Relaxed structures: Nb2MoPt

In Nb2MoPt, every Nb atom was replaced by Ti or Ta. Each began in the structure of Nb2MoPt, and the atoms and the lattice relaxed within its symmetry.

Nb2MoPt (P4/mmm), unstable to distortion according to a learned potential, relaxed in PBEsol (our DFT code):
{"group": "P4/mmm", "cell": {"a": 3.258, "c": 6.167}, "sites": [["Mo", "1c", 0.5, 0.5, 0], ["Nb", "2g", 0, 0, 0.2411], ["Pt", "1d", 0.5, 0.5, 0.5]]}

Nb2MoPt (P4/mmm), unstable to distortion according to a learned potential, relaxed in GAM (VASP):
{"group": "P4/mmm", "cell": {"a": 3.282, "c": 6.286}, "sites": [["Mo", "1c", 0.5, 0.5, 0], ["Nb", "2g", 0, 0, 0.2404], ["Pt", "1d", 0.5, 0.5, 0.5]]}

Nb2MoPt (P4/mmm), unstable to distortion according to a learned potential, relaxed in r2SCAN+SOC (our DFT code):
{"group": "P4/mmm", "cell": {"a": 3.278, "c": 6.215}, "sites": [["Mo", "1c", 0.5, 0.5, 0], ["Nb", "2g", 0, 0, 0.2418], ["Pt", "1d", 0.5, 0.5, 0.5]]}

Nb2MoPt (P4/mmm), unstable to distortion according to a learned potential, relaxed in HSE06 (our DFT code):
{"group": "P4/mmm", "cell": {"a": 3.256, "c": 6.225}, "sites": [["Mo", "1c", 0.5, 0.5, 0], ["Nb", "2g", 0, 0, 0.2389], ["Pt", "1d", 0.5, 0.5, 0.5]]}

Ti2MoPt (P4/mmm), relaxed in GAM (VASP):
{"group": "P4/mmm", "cell": {"a": 3.187, "c": 6.231}, "sites": [["Mo", "1c", 0.5, 0.5, 0], ["Pt", "1d", 0.5, 0.5, 0.5], ["Ti", "2g", 0, 0, 0.2417]]}

Ti2MoPt (P4/mmm), relaxed in r2SCAN+SOC (our DFT code):
{"group": "P4/mmm", "cell": {"a": 3.175, "c": 6.18}, "sites": [["Mo", "1c", 0.5, 0.5, 0], ["Pt", "1d", 0.5, 0.5, 0.5], ["Ti", "2g", 0, 0, 0.2429]]}

Ta2MoPt (P4/mmm), unstable to distortion according to a learned potential, relaxed in PBEsol (our DFT code):
{"group": "P4/mmm", "cell": {"a": 3.258, "c": 6.165}, "sites": [["Mo", "1c", 0.5, 0.5, 0], ["Pt", "1d", 0.5, 0.5, 0.5], ["Ta", "2g", 0, 0, 0.2426]]}

Ta2MoPt (P4/mmm), unstable to distortion according to a learned potential, relaxed in GAM (VASP):
{"group": "P4/mmm", "cell": {"a": 3.285, "c": 6.253}, "sites": [["Mo", "1c", 0.5, 0.5, 0], ["Pt", "1d", 0.5, 0.5, 0.5], ["Ta", "2g", 0, 0, 0.2419]]}

Ta2MoPt (P4/mmm), unstable to distortion according to a learned potential, relaxed in r2SCAN+SOC (our DFT code):
{"group": "P4/mmm", "cell": {"a": 3.278, "c": 6.19}, "sites": [["Mo", "1c", 0.5, 0.5, 0], ["Pt", "1d", 0.5, 0.5, 0.5], ["Ta", "2g", 0, 0, 0.2437]]}

Ta2MoPt (P4/mmm), unstable to distortion according to a learned potential, relaxed in HSE06 (our DFT code):
{"group": "P4/mmm", "cell": {"a": 3.274, "c": 6.19}, "sites": [["Mo", "1c", 0.5, 0.5, 0], ["Pt", "1d", 0.5, 0.5, 0.5], ["Ta", "2g", 0, 0, 0.243]]}
